MgAgN (Pnma)

The starting structure is that of LiMgN (Pnma), with Li replaced by Ag.

Method
We optimised the atoms and lattice with plane-wave PBEsol in VASP, keeping the symmetry. For comparison we relaxed it with the machine-learned potential PET-OMAD-S.

Computing times, on virtual CPUs of a shared server
Method | k-points | One run
PBEsol (VASP) | 5×10×6 | 4.9 min on 1 CPU
PET-OMAD-S | n/a | under 1 s on 1 CPU
One run is the wall time to compute the 12-atom cell from scratch, at fixed geometry with those k-points, plus any analysis of its bands, orbitals and charges, which differs between methods.

The density of states is a broadened average over interpolated bands, and can be 20% or more from the value at the Fermi level itself.

Structure
Orthorhombic, Pnma (No. 62), with a = 7.599 Å, b = 3.568 Å, c = 5.714 Å
N 4c (0.344, 1/4, 0.367)
Mg 4c (0.134, 1/4, 0.100)
Ag 4c (0.089, 1/4, 0.624)

Properties
Property | PBEsol | PET-OMAD-S
Formation energy (eV/atom) | −0.046 | −0.028
Volume per atom (Å³) | 12.91 | 12.98
Bulk modulus (GPa) | n/a | 118
Density of states within 0.4 eV of E_F (states/eV per atom) | 0.17 | n/a

It has no band gap in PBEsol, and the states at the Fermi level are mainly N p and Ag d.

Stability
At 0 K, PET-OMAD-S finds no imaginary vibration in a supercell of 48 atoms.